Relaxed structures: Hf2RuRh

One point defect at a time was put into Hf2RuRh: Ru vacancy; H interstitial. The perfect cell has 32 atoms. Its lattice was held, and the atoms relaxed.

Hf2RuRh (Fm-3m), relaxed in r2SCAN:
{"group": "Fm-3m", "cell": {"a": 6.48}, "sites": [["Hf", "8c", 0.25, 0.25, 0.25], ["Rh", "4b", 0, 0, 0.5], ["Ru", "4a", 0, 0, 0]]}

Hf2RuRh (Fm-3m), relaxed in PBEsol:
{"group": "Fm-3m", "cell": {"a": 6.437}, "sites": [["Hf", "8c", 0.25, 0.25, 0.25], ["Rh", "4b", 0, 0, 0.5], ["Ru", "4a", 0, 0, 0]]}

A neutral Ru vacancy in Hf2RuRh (Fm-3m), 32-atom cell, relaxed in r2SCAN:
{"group": "Fm-3m", "cell": {"a": 12.959}, "sites": [["Hf", "32f", 0.1236, 0.1236, 0.1236], ["Hf", "32f", 0.1254, 0.1254, 0.3746], ["Rh", "8c", 0.25, 0.25, 0.25], ["Rh", "24e", 0, 0, 0.2504], ["Ru", "4b", 0, 0, 0.5], ["Ru", "24d", 0, 0.25, 0.25]]}

A neutral Ru vacancy in Hf2RuRh (Fm-3m), 32-atom cell, relaxed in PBEsol:
{"group": "Fm-3m", "cell": {"a": 12.875}, "sites": [["Hf", "32f", 0.1235, 0.1235, 0.1235], ["Hf", "32f", 0.1254, 0.1254, 0.3746], ["Rh", "8c", 0.25, 0.25, 0.25], ["Rh", "24e", 0, 0, 0.2508], ["Ru", "4b", 0, 0, 0.5], ["Ru", "24d", 0, 0.25, 0.25]]}

A neutral H interstitial in Hf2RuRh (Fm-3m), 32-atom cell, relaxed in r2SCAN:
{"group": "I4mm", "cell": {"a": 9.164, "c": 12.959}, "sites": [["H", "2a", 0, 0, 0.8745], ["Hf", "8d", 0, 0.2495, 0.8772], ["Hf", "8d", 0, 0.2501, 0.3772], ["Hf", "8d", 0, 0.2509, 0.1287], ["Hf", "8d", 0, 0.2514, 0.6257], ["Rh", "2a", 0, 0, 0.2523], ["Rh", "2a", 0, 0, 0.7317], ["Rh", "4b", 0, 0.5, 0.2538], ["Rh", "8c", 0.2494, 0.2494, 0.0031], ["Ru", "2a", 0, 0, 0.0119], ["Ru", "2a", 0, 0, 0.498], ["Ru", "4b", 0, 0.5, 0.0011], ["Ru", "8c", 0.2496, 0.2496, 0.753]]}

A neutral H interstitial in Hf2RuRh (Fm-3m), 32-atom cell, relaxed in PBEsol:
{"group": "I4mm", "cell": {"a": 9.104, "c": 12.875}, "sites": [["H", "2a", 0, 0, 0.8744], ["Hf", "8d", 0, 0.2491, 0.8771], ["Hf", "8d", 0, 0.2503, 0.3772], ["Hf", "8d", 0, 0.2509, 0.1288], ["Hf", "8d", 0, 0.2518, 0.6255], ["Rh", "2a", 0, 0, 0.253], ["Rh", "2a", 0, 0, 0.7325], ["Rh", "4b", 0, 0.5, 0.2537], ["Rh", "8c", 0.2494, 0.2494, 0.0029], ["Ru", "2a", 0, 0, 0.0128], ["Ru", "2a", 0, 0, 0.4984], ["Ru", "4b", 0, 0.5, 0.001], ["Ru", "8c", 0.2495, 0.2495, 0.7527]]}
